Relaxed structures: Pd6Se

A uniaxial stress strained Pd6Se along [1-100]. Positive strain is tensile. The atoms and the rest of the lattice relaxed, so that the only stress is the imposed one.

Pd6Se (R-3m), -2% uniaxial strain along [1-100], relaxed in r2SCAN (VASP):
{"group": "C2/m", "cell": {"a": 7.524, "b": 4.516, "c": 6.925, "beta": 113.89}, "sites": [["Pd", "4i", 0.064, 0.5, 0.7019], ["Pd", "4i", 0.1397, 0, 0.4181], ["Pd", "4i", 0.2126, 0.5, 0.1326], ["Se", "2a", 0, 0, 0]]}

Pd6Se (R-3m), -2% uniaxial strain along [1-100], relaxed in PBEsol (GPAW):
{"group": "C2/m", "cell": {"a": 7.45, "b": 4.474, "c": 6.873, "beta": 114.08}, "sites": [["Pd", "4i", 0.0644, 0.5, 0.7022], ["Pd", "4i", 0.1402, 0, 0.4199], ["Pd", "4i", 0.2121, 0.5, 0.1317], ["Se", "2a", 0, 0, 0]]}

Pd6Se (R-3m), -1% uniaxial strain along [1-100], relaxed in r2SCAN (VASP):
{"group": "C2/m", "cell": {"a": 7.599, "b": 4.477, "c": 6.878, "beta": 113.04}, "sites": [["Pd", "4i", 0.0654, 0.5, 0.7018], ["Pd", "4i", 0.1394, 0, 0.4175], ["Pd", "4i", 0.2117, 0.5, 0.1324], ["Se", "2a", 0, 0, 0]]}

Pd6Se (R-3m), -1% uniaxial strain along [1-100], relaxed in PBEsol (GPAW):
{"group": "C2/m", "cell": {"a": 7.524, "b": 4.434, "c": 6.822, "beta": 113.14}, "sites": [["Pd", "4i", 0.0657, 0.5, 0.7021], ["Pd", "4i", 0.1399, 0, 0.4193], ["Pd", "4i", 0.2112, 0.5, 0.1313], ["Se", "2a", 0, 0, 0]]}

Pd6Se (R-3m), +1% uniaxial strain along [1-100], relaxed in r2SCAN (VASP):
{"group": "C2/m", "cell": {"a": 7.756, "b": 4.39, "c": 6.776, "beta": 110.99}, "sites": [["Pd", "4i", 0.0692, 0.5, 0.7018], ["Pd", "4i", 0.1388, 0, 0.4174], ["Pd", "4i", 0.2099, 0.5, 0.1324], ["Se", "2a", 0, 0, 0]]}

Pd6Se (R-3m), +1% uniaxial strain along [1-100], relaxed in PBEsol (GPAW):
{"group": "C2/m", "cell": {"a": 7.679, "b": 4.344, "c": 6.71, "beta": 110.78}, "sites": [["Pd", "4i", 0.0691, 0.5, 0.7021], ["Pd", "4i", 0.1396, 0, 0.4192], ["Pd", "4i", 0.2098, 0.5, 0.1313], ["Se", "2a", 0, 0, 0]]}

Pd6Se (R-3m), +2% uniaxial strain along [1-100], relaxed in r2SCAN (VASP):
{"group": "C2/m", "cell": {"a": 7.834, "b": 4.349, "c": 6.73, "beta": 110.01}, "sites": [["Pd", "4i", 0.0711, 0.5, 0.7019], ["Pd", "4i", 0.1386, 0, 0.4177], ["Pd", "4i", 0.2089, 0.5, 0.1327], ["Se", "2a", 0, 0, 0]]}

Pd6Se (R-3m), +2% uniaxial strain along [1-100], relaxed in PBEsol (GPAW):
{"group": "C2/m", "cell": {"a": 7.758, "b": 4.301, "c": 6.656, "beta": 109.58}, "sites": [["Pd", "4i", 0.0707, 0.5, 0.7022], ["Pd", "4i", 0.1396, 0, 0.4197], ["Pd", "4i", 0.2093, 0.5, 0.1318], ["Se", "2a", 0, 0, 0]]}

Pd6Se (R-3m), +2% uniaxial strain along [1-100], other dimensions held, relaxed in r2SCAN (VASP):
{"group": "C2/m", "cell": {"a": 7.832, "b": 4.433, "c": 6.845, "beta": 112.42}, "sites": [["Pd", "4i", 0.0708, 0.5, 0.7019], ["Pd", "4i", 0.1374, 0, 0.4158], ["Pd", "4i", 0.2075, 0.5, 0.1328], ["Se", "2a", 0, 0, 0]]}

Pd6Se (R-3m), +2% uniaxial strain along [1-100], other dimensions held, relaxed in PBEsol (GPAW):
{"group": "C2/m", "cell": {"a": 7.754, "b": 4.389, "c": 6.785, "beta": 112.39}, "sites": [["Pd", "4i", 0.0705, 0.5, 0.7022], ["Pd", "4i", 0.1383, 0, 0.4179], ["Pd", "4i", 0.2075, 0.5, 0.1317], ["Se", "2a", 0, 0, 0]]}
